Relaxed structures: Ca2Cu4ZnGe3

One point defect at a time was put into Ca2Cu4ZnGe3: Ge-on-Ca antisite; Ge vacancy (5-fold site); C interstitial. The perfect cell has 30 atoms. Its lattice was held, and the atoms relaxed.

Ca2Cu4ZnGe3 (P-4m2), relaxed in r2SCAN:
{"group": "P-4m2", "cell": {"a": 4.124, "c": 10.043}, "sites": [["Ca", "2g", 0, 0.5, 0.7553], ["Cu", "1a", 0, 0, 0], ["Cu", "1b", 0.5, 0.5, 0], ["Cu", "2g", 0, 0.5, 0.3686], ["Ge", "1d", 0, 0, 0.5], ["Ge", "2g", 0, 0.5, 0.1312], ["Zn", "1c", 0.5, 0.5, 0.5]]}

A neutral Ge-on-Ca antisite in Ca2Cu4ZnGe3 (P-4m2), 30-atom cell, relaxed in r2SCAN:
30
Lattice="4.1244 4.1244 0 -8.2488 4.1244 0 0 0 10.0432" pbc="T T T"
Cu -1.959 2.012 0.029
Cu -8.214 4.124 0.009
Ge -2.124 4.171 1.195
Ge 2.04 4.038 1.314
Ge -6.226 4.179 1.436
Ge -0.731 2.074 2.364
Ca -0.007 6.174 2.407
Ca -4.101 6.188 2.522
Cu -1.972 4.046 3.584
Cu 2.117 4.228 3.689
Cu -6.118 4.067 3.825
Zn -2.04 2.108 5.047
Zn 2.012 2.131 4.967
Ge -8.225 4.138 5.035
Ge -4.002 4.085 5.023
Ge 0.041 4.15 5.033
Zn -1.98 6.039 5.022
Cu 0.007 2.075 6.34
Cu -4.098 6.169 6.277
Cu -4.082 2.066 6.411
Ca -6.151 4.116 7.503
Ca -2.028 4.117 7.644
Ca 2.085 4.134 7.586
Ge 0.058 2.032 8.691
Ge -4.101 6.195 8.67
Ge -4.085 2.072 8.805
Cu 0.014 4.067 10.034
Cu -4.248 4.166 10.041
Cu -6.136 6.134 10.015
Cu -2.074 6.317 10.028

A neutral Ge vacancy (5-fold site) in Ca2Cu4ZnGe3 (P-4m2), 30-atom cell, relaxed in r2SCAN:
29
Lattice="4.1244 4.1244 0 -8.2488 4.1244 0 0 0 10.0432" pbc="T T T"
Ge -6.171 4.106 1.23
Ge -2.077 4.143 1.23
Ge 2.062 4.124 1.2
Ca 0 2.062 2.236
Ca -4.137 2.076 2.435
Ca -4.112 6.173 2.435
Cu -2.047 4.084 3.634
Cu 2.062 4.124 3.627
Cu -6.202 4.165 3.634
Ge -0.007 0.095 4.931
Ge 0.007 4.029 4.931
Ge -4.124 4.124 4.918
Zn -1.707 2.048 5.039
Zn 1.707 2.077 5.039
Zn -2.062 6.187 4.954
Cu -3.975 2.016 6.103
Cu -4.274 6.233 6.103
Ca -6.242 4.15 7.475
Ca -2.006 4.099 7.475
Ca 2.062 4.124 7.576
Ge -4.145 2.112 8.499
Ge -4.104 6.137 8.499
Cu 0 2.062 9.064
Cu -4.124 4.124 9.907
Cu -2.062 6.187 9.907
Cu -2.242 2.091 9.996
Cu -0.026 4.311 9.989
Cu -6.007 6.157 9.996
Cu -4.099 8.062 9.989

A neutral C interstitial in Ca2Cu4ZnGe3 (P-4m2), 30-atom cell, relaxed in r2SCAN:
31
Lattice="4.1244 4.1244 0 -8.2488 4.1244 0 0 0 10.0432" pbc="T T T"
Cu -2.224 2.053 0.041
Cu 0.019 4.26 0.043
Cu -4.157 8.046 0.045
Cu 2.098 2.106 0.125
Ge -2.101 4.166 1.245
Ge -6.204 4.112 1.343
Ge 2.066 4.159 1.4
Ca -0.01 2.099 2.385
Ca -4.1 2.085 2.483
Ca -4.129 6.174 2.512
Cu -2.03 4.085 3.597
Cu -6.186 4.09 3.725
Cu 2.07 4.224 3.771
Zn 2.008 2.084 4.881
Zn -1.964 6.091 4.932
Ge 0.01 0.156 5.03
Ge -4.052 4.099 4.956
Ge -0.017 4.083 5.03
Zn -1.802 2.165 5.093
Cu -4.097 6.22 6.086
Cu -4.032 2.058 6.256
Cu 0.28 2.15 6.584
Ca -6.229 3.902 7.412
Ca 2.112 4.386 7.497
Ca -2.089 4.143 7.607
C 1.795 2.079 8.012
Ge -4.423 6.153 8.471
Ge -4.193 2.104 8.657
Ge 0.012 2.045 8.973
Cu -4.179 4.192 9.978
Cu -2.133 6.233 10.023
